Crystal record: MnFe2SiGe (P2/m)

MnFe2SiGe was modelled from MnFe2Ge2 (Pmma) by making a 2 + 2 superlattice of Ge and Si (100) planes (on the ordered crystal's own axes).

The geometry is from PBEsol (our DFT code, 420 eV cutoff) under symmetry constraints. Values from the hybrid HSE06 (our DFT code) and the machine-learned potential SevenNet-l3i5 follow a separate relaxation.

Computing times, on virtual CPUs of a shared AMD EPYC server
Method | k-points | One run
PBEsol (our DFT code) | 9×5×4 | 2.4 min on 2 CPUs
r2SCAN (VASP) | 9×5×4 | not given
HISS (our DFT code) | 9×5×4 | 3.4 min on 16 CPUs
HSE06 (our DFT code) | 9×5×4 | 2.9 min on 16 CPUs
SevenNet-l3i5 | n/a | under 1 s on 1 CPU
PBEsol+DMFT (w2dynamics) | 10×6×4 | not given
One run is the wall time to compute the 20-atom cell from scratch, at fixed geometry with those k-points, plus any analysis of its bands, orbitals and charges, which differs between methods. DMFT's k-points and times are for primitive cells, which can have fewer atoms, and one run covers its bands and all the iterations of its loop.

The formation energy's elemental references include antiferromagnetic fcc Mn. HSE06 tends to make a metal's bands too wide and its moments too large, so a GGA is often nearer to measurement. The density of states is a broadened average over interpolated bands, and can be 20% or more from the value at the Fermi level itself. The spins were started parallel, and another order may lie lower.

data_MnFe2SiGe
_symmetry_space_group_name_H-M 'P2/m'
_symmetry_Int_Tables_number 10
_cell_length_a 6.608
_cell_length_b 3.792
_cell_length_c 9.797
_cell_angle_alpha 90
_cell_angle_beta 90.2
_cell_angle_gamma 90
loop_
_atom_site_label
_atom_site_fract_x
_atom_site_fract_y
_atom_site_fract_z
Mn1 0.0016 0 0.2533
Mn2 0 0 0
Mn3 0 0 0.5
Fe1 0.5059 0.5 0.2568
Fe2 0.5 0.5 0
Fe3 0.5 0.5 0.5
Fe4 0.1632 0.5 0.6186
Fe5 0.1701 0.5 0.1311
Si1 0.3708 0 0.6161
Ge1 0.381 0 0.1317
Si2 0.1923 0.5 0.3756
Ge2 0.8118 0.5 0.1258

Property | PBEsol | HSE06 | SevenNet-l3i5
Formation energy (eV/atom) | −0.253 | n/a | −0.267
Spin moment per atom (μB) | 0.94 | 1.87 | n/a
Volume per atom (Å³) | 12.28 | n/a | 12.65
Bulk modulus (GPa) | n/a | n/a | 148
Density of states within 0.4 eV of E_F (states/eV per atom) | 0.93 | 0.32 | n/a

It has no band gap in PBEsol, and the states at the Fermi level are mainly Fe d and Mn d. It has none in HSE06 either. Dynamical mean-field theory (PBEsol+DMFT in w2dynamics; U = 6.6 eV and J = 0.82 eV on Fe d; U = 6 eV and J = 0.76 eV on Mn d) describes the paramagnet at 600 K. Such results depend on U and J. The paramagnet is a bad metal, in which d electrons of Mn scatter too strongly to form quasiparticles, so it has no mass enhancement. It has unscreened d moments of up to 2.8 μB.

At 0 K, SevenNet-l3i5 finds no imaginary vibration in a supercell of 80 atoms.